Relaxed structures: LaAu2ZnGa2

Films of LaAu2ZnGa2 with (11-20) faces were cut to different thicknesses. Each has the bulk's composition, and bare surfaces. The in-plane lattice was held at the bulk's, and all atoms relaxed.

LaAu2ZnGa2 (P-3m1), relaxed in r2SCAN+D3(BJ)-ATM:
{"group": "P-3m1", "cell": {"a": 4.383, "c": 7.134}, "sites": [["Au", "2d", "1/3", "2/3", 0.3292], ["Ga", "2d", "1/3", "2/3", 0.7248], ["La", "1a", 0, 0, 0], ["Zn", "1b", 0, 0, 0.5]]}

The (11-20) surface of LaAu2ZnGa2 (P-3m1), 4.4 Å film, relaxed in r2SCAN:
12
Lattice="7.1736 0 0 0 7.6143 0 0 0 15.1886" pbc="T T F"
Ga 2.373 1.195 6.281
Zn 3.587 3.807 6.329
Ga 4.801 6.42 6.281
Au 5.002 1.458 6.529
Au 2.172 6.156 6.529
La 0 3.807 6.886
La 0 0 8.303
Au 2.172 2.349 8.66
Au 5.002 5.265 8.66
Zn 3.587 0 8.86
Ga 4.801 2.613 8.907
Ga 2.373 5.002 8.907

The (11-20) surface of LaAu2ZnGa2 (P-3m1), 4.4 Å film, relaxed in PBEsol:
12
Lattice="7.0317 0 0 0 7.5813 0 0 0 15.1886" pbc="T T F"
Ga 2.297 1.195 6.277
Ga 4.735 6.386 6.277
Zn 3.516 3.791 6.395
Au 4.922 1.44 6.526
Au 2.11 6.141 6.526
La 0 3.791 6.871
La 0 0 8.318
Au 2.11 2.35 8.663
Au 4.922 5.231 8.663
Zn 3.516 0 8.793
Ga 4.735 2.596 8.912
Ga 2.297 4.986 8.912

The (11-20) surface of LaAu2ZnGa2 (P-3m1), 4.4 Å film, relaxed in r2SCAN+D3(BJ)-ATM:
12
Lattice="7.1351 0 0 0 7.5914 0 0 0 15.1886" pbc="T T F"
Ga 2.347 1.2 6.28
Zn 3.568 3.796 6.335
Ga 4.788 6.391 6.28
Au 4.975 1.444 6.523
Au 2.16 6.147 6.523
La 0 3.796 6.867
La 0 0 8.322
Au 2.16 2.352 8.666
Au 4.975 5.24 8.666
Zn 3.568 0 8.854
Ga 4.788 2.595 8.908
Ga 2.347 4.996 8.908

The (11-20) surface of LaAu2ZnGa2 (P-3m1), 6.6 Å film, relaxed in r2SCAN:
18
Lattice="7.1736 0 0 0 7.6143 0 0 0 17.3773" pbc="T T F"
Ga 2.19 1.171 6.279
Ga 4.983 6.444 6.279
Au 4.834 1.395 6.527
La 0 3.807 6.55
Au 2.339 6.22 6.527
Zn 3.587 3.807 6.567
La 0 0 8.689
Zn 3.587 0 8.689
Au 2.18 2.318 8.689
Ga 5.16 2.729 8.689
Ga 2.013 4.885 8.689
Au 4.994 5.296 8.689
Au 4.834 1.395 10.85
La 0 3.807 10.828
Zn 3.587 3.807 10.81
Au 2.339 6.22 10.85
Ga 2.19 1.171 11.098
Ga 4.983 6.444 11.098

The (11-20) surface of LaAu2ZnGa2 (P-3m1), 6.6 Å film, relaxed in PBEsol:
18
Lattice="7.0317 0 0 0 7.5813 0 0 0 17.3773" pbc="T T F"
Ga 2.148 1.206 6.282
Ga 4.884 6.375 6.282
Au 4.789 1.363 6.499
Zn 3.516 3.791 6.519
Au 2.242 6.219 6.499
La 0 3.791 6.595
La 0 0 8.689
Zn 3.516 0 8.689
Au 2.096 2.338 8.689
Ga 4.97 2.673 8.689
Ga 2.062 4.908 8.689
Au 4.936 5.244 8.689
La 0 3.791 10.783
Au 4.789 1.363 10.878
Zn 3.516 3.791 10.859
Au 2.242 6.219 10.878
Ga 2.148 1.206 11.095
Ga 4.884 6.375 11.095

The (11-20) surface of LaAu2ZnGa2 (P-3m1), 6.6 Å film, relaxed in r2SCAN+D3(BJ)-ATM:
18
Lattice="7.1351 0 0 0 7.5914 0 0 0 17.3773" pbc="T T F"
Ga 2.185 1.188 6.271
Ga 4.95 6.403 6.271
Au 4.826 1.376 6.53
La 0 3.796 6.543
Au 2.309 6.215 6.53
Zn 3.568 3.796 6.566
La 0 0 8.689
Zn 3.568 0 8.689
Au 2.168 2.313 8.689
Ga 5.126 2.719 8.689
Ga 2.009 4.873 8.689
Au 4.967 5.279 8.689
Au 4.826 1.376 10.848
La 0 3.796 10.834
Zn 3.568 3.796 10.811
Au 2.309 6.215 10.848
Ga 2.185 1.188 11.106
Ga 4.95 6.403 11.106

The (11-20) surface of LaAu2ZnGa2 (P-3m1), 8.8 Å film, relaxed in r2SCAN:
24
Lattice="7.1736 0 0 0 7.6143 0 0 0 19.5659" pbc="T T F"
Ga 2.203 1.209 6.286
Ga 4.971 6.406 6.286
Au 4.805 1.37 6.537
La 0 3.807 6.517
Au 2.368 6.244 6.537
Zn 3.587 3.807 6.66
La 0 0 8.507
Au 2.23 2.396 8.694
Ga 5.245 2.679 8.689
Ga 1.928 4.935 8.689
Au 4.943 5.219 8.694
Zn 3.587 0 8.776
Zn 3.587 3.807 10.79
Ga 1.928 1.128 10.876
Au 4.943 1.412 10.872
Au 2.23 6.203 10.872
Ga 5.245 6.486 10.876
La 0 3.807 11.059
Zn 3.587 0 12.906
La 0 0 13.048
Au 2.368 2.437 13.029
Au 4.805 5.177 13.029
Ga 4.971 2.598 13.28
Ga 2.203 5.016 13.28

The (11-20) surface of LaAu2ZnGa2 (P-3m1), 8.8 Å film, relaxed in PBEsol:
24
Lattice="7.0317 0 0 0 7.5813 0 0 0 19.5659" pbc="T T F"
Ga 2.127 1.204 6.287
Ga 4.905 6.377 6.287
Au 4.725 1.361 6.536
La 0 3.791 6.548
Au 2.306 6.22 6.536
Zn 3.516 3.791 6.644
La 0 0 8.525
Au 2.177 2.404 8.678
Ga 5.141 2.644 8.705
Ga 1.891 4.937 8.705
Au 4.855 5.178 8.678
Zn 3.516 0 8.763
Zn 3.516 3.791 10.803
Ga 1.891 1.146 10.861
Au 4.855 1.387 10.888
Au 2.177 6.194 10.888
Ga 5.141 6.435 10.861
La 0 3.791 11.041
Zn 3.516 0 12.922
La 0 0 13.017
Au 2.306 2.43 13.03
Au 4.725 5.152 13.03
Ga 4.905 2.586 13.279
Ga 2.127 4.995 13.279

The (11-20) surface of LaAu2ZnGa2 (P-3m1), 8.8 Å film, relaxed in r2SCAN+D3(BJ)-ATM:
24
Lattice="7.1351 0 0 0 7.5914 0 0 0 19.5659" pbc="T T F"
Ga 2.185 1.222 6.287
Ga 4.95 6.369 6.287
Au 4.785 1.353 6.538
La 0 3.796 6.512
Au 2.35 6.239 6.538
Zn 3.568 3.796 6.66
La 0 0 8.517
Au 2.222 2.391 8.701
Ga 5.218 2.667 8.685
Ga 1.917 4.924 8.685
Au 4.913 5.201 8.701
Zn 3.568 0 8.777
Zn 3.568 3.796 10.789
Ga 1.917 1.129 10.881
Au 4.913 1.405 10.865
Au 2.222 6.186 10.865
Ga 5.218 6.463 10.881
La 0 3.796 11.049
Zn 3.568 0 12.906
Au 2.35 2.443 13.028
Au 4.785 5.148 13.028
La 0 0 13.054
Ga 4.95 2.573 13.279
Ga 2.185 5.018 13.279
